Relaxed structures: Mo4STe7

Biaxial strain was applied to Mo4STe7 in the (001) plane. Positive strain is tensile. Indices refer to the conventional cell of the ordered crystal (Cm). On the hexagonal axes of the simpler crystal in which S and Te aren't told apart, (001) is of the type {10-11}. The atoms and the rest of the lattice relaxed, so that the only stress is the imposed one.

Mo4STe7 (Cm), -2% biaxial strain in the (001) plane, relaxed in rev-vdW-DF2 (VASP):
{"group": "Cm", "cell": {"a": 28.024, "b": 3.416, "c": 6.07, "beta": 101.83}, "sites": [["Mo", "2a", 0.1285, 0.5, 0.2808], ["Mo", "2a", 0.1285, 0, 0.8049], ["Mo", "2a", 0.374, 0, 0.7113], ["Mo", "2a", 0.3744, 0.5, 0.2079], ["S", "2a", 0.1817, 0.5, 0.0118], ["Te", "2a", 0.0589, 0.5, 0.8935], ["Te", "2a", 0.0629, 0, 0.4006], ["Te", "2a", 0.1945, 0, 0.5257], ["Te", "2a", 0.3066, 0, 0.9787], ["Te", "2a", 0.3076, 0.5, 0.4755], ["Te", "2a", 0.4409, 0.5, 0.6044], ["Te", "2a", 0.4415, 0, 0.1049]]}

Mo4STe7 (Cm), -1% biaxial strain in the (001) plane, relaxed in rev-vdW-DF2 (VASP):
{"group": "Cm", "cell": {"a": 28.31, "b": 3.451, "c": 6.05, "beta": 101.95}, "sites": [["Mo", "2a", 0.1284, 0, 0.805], ["Mo", "2a", 0.1284, 0.5, 0.2816], ["Mo", "2a", 0.3741, 0, 0.7105], ["Mo", "2a", 0.3745, 0.5, 0.2079], ["S", "2a", 0.1808, 0.5, 0.0115], ["Te", "2a", 0.0596, 0.5, 0.8924], ["Te", "2a", 0.0635, 0, 0.3994], ["Te", "2a", 0.1938, 0, 0.5258], ["Te", "2a", 0.3075, 0, 0.9786], ["Te", "2a", 0.3083, 0.5, 0.4756], ["Te", "2a", 0.4403, 0.5, 0.6057], ["Te", "2a", 0.4409, 0, 0.106]]}

Mo4STe7 (Cm), +1% biaxial strain in the (001) plane, relaxed in rev-vdW-DF2 (VASP):
{"group": "Cm", "cell": {"a": 28.823, "b": 3.521, "c": 6.012, "beta": 101.76}, "sites": [["Mo", "2a", 0.1282, 0, 0.4515], ["Mo", "2a", 0.1282, 0.5, 0.9742], ["Mo", "2a", 0.3743, 0, 0.0389], ["Mo", "2a", 0.3746, 0.5, 0.5411], ["S", "2a", 0.1793, 0.5, 0.3475], ["Te", "2a", 0.0608, 0.5, 0.2328], ["Te", "2a", 0.0647, 0, 0.7334], ["Te", "2a", 0.1925, 0, 0.8589], ["Te", "2a", 0.3093, 0, 0.6402], ["Te", "2a", 0.3096, 0.5, 0.1435], ["Te", "2a", 0.4391, 0.5, 0.2685], ["Te", "2a", 0.4395, 0, 0.7694]]}

Mo4STe7 (Cm), +2% biaxial strain in the (001) plane, relaxed in rev-vdW-DF2 (VASP):
{"group": "Cm", "cell": {"a": 29.033, "b": 3.555, "c": 5.994, "beta": 101.26}, "sites": [["Mo", "2a", 0.128, 0, 0.451], ["Mo", "2a", 0.1281, 0.5, 0.9733], ["Mo", "2a", 0.3743, 0, 0.0398], ["Mo", "2a", 0.3747, 0.5, 0.5416], ["S", "2a", 0.1785, 0.5, 0.3456], ["Te", "2a", 0.0614, 0.5, 0.2357], ["Te", "2a", 0.0653, 0, 0.7362], ["Te", "2a", 0.1918, 0, 0.8568], ["Te", "2a", 0.3102, 0, 0.6427], ["Te", "2a", 0.3103, 0.5, 0.1455], ["Te", "2a", 0.4385, 0.5, 0.2655], ["Te", "2a", 0.4389, 0, 0.7664]]}

Mo4STe7 (Cm), +2% biaxial strain in the (001) plane, other dimensions held, relaxed in rev-vdW-DF2 (VASP):
{"group": "Cm", "cell": {"a": 29.089, "b": 3.555, "c": 6.036, "beta": 101.6}, "sites": [["Mo", "2a", 0.128, 0, 0.4506], ["Mo", "2a", 0.1281, 0.5, 0.9736], ["Mo", "2a", 0.3743, 0, 0.0399], ["Mo", "2a", 0.3747, 0.5, 0.5416], ["S", "2a", 0.1783, 0.5, 0.346], ["Te", "2a", 0.0615, 0.5, 0.2337], ["Te", "2a", 0.0655, 0, 0.7346], ["Te", "2a", 0.1916, 0, 0.8572], ["Te", "2a", 0.3103, 0, 0.6421], ["Te", "2a", 0.3106, 0.5, 0.1449], ["Te", "2a", 0.4383, 0.5, 0.2675], ["Te", "2a", 0.4387, 0, 0.7683]]}
